Computed properties of Y2Re4SiGeC2 (Amm2)

This crystal was modelled from LaRe2SiC (Cmcm; itself made from YRe2SiC by substitution) by replacing La by Y, then replacing 50% of the Si by Ge in an ordered pattern.

How was it computed?
PBE: plane-wave DFT (Quantum ESPRESSO), gave the structure
PET-MAD-S 1.6: machine-learned potential, relaxed for itself
PBEsol: plane-wave DFT (VASP), relaxed for itself

Computing times, on virtual CPUs of a shared server
Method | k-points | One run
PBE (Quantum ESPRESSO) | 8×8×4 | 4.1 min on 16 CPUs
PBEsol (VASP) | 8×8×4 | not given
MS2 (VASP) | 8×8×4 | not given
PET-MAD-S 1.6 | n/a | under 1 s on 1 CPU
One run is the wall time to compute the 10-atom cell from scratch, at fixed geometry with those k-points, plus any analysis of its bands, orbitals and charges, which differs between methods.

A machine-learned potential finds that this structure, once disturbed, distorts and gains at least 15 meV per atom. The density of states is a broadened average over interpolated bands, and can be 20% or more from the value at the Fermi level itself. The formation energy's elemental references include diamond-cubic C.

Where are the atoms?
The crystal is orthorhombic (Amm2). Its primitive cell in fractional coordinates:
a, b, c = 5.798, 5.798, 7.372 Å; α, β, γ = 90°, 90°, 139.91°
C 0 0 0.4986
C 0 0 0.0014
Ge 0.2651 0.7349 0.75
Si 0.7358 0.2642 0.25
Y 0.5424 0.4576 0.75
Y 0.4577 0.5423 0.25
Re 0.8266 0.1734 0.5553
Re 0.1729 0.8271 0.4336
Re 0.1729 0.8271 0.0664
Re 0.8266 0.1734 0.9447

What is known of its stability?
At 0 K, PET-MAD-S 1.6 finds it unstable, with imaginary vibration in a supercell of 80 atoms (down to 55i cm⁻¹).

What does the calculation predict?
Property | PBE | PET-MAD-S 1.6 | PBEsol
Formation energy (eV/atom) | −0.393 | −0.479 | −0.388
Volume per atom (Å³) | 15.96 | 15.71 | 15.61
Bulk modulus (GPa) | n/a | 188 | n/a
Density of states within 0.4 eV of E_F (states/eV per atom) | 0.53 | n/a | 0.51

It has no band gap in PBE, and the states at the Fermi level are mainly Re d.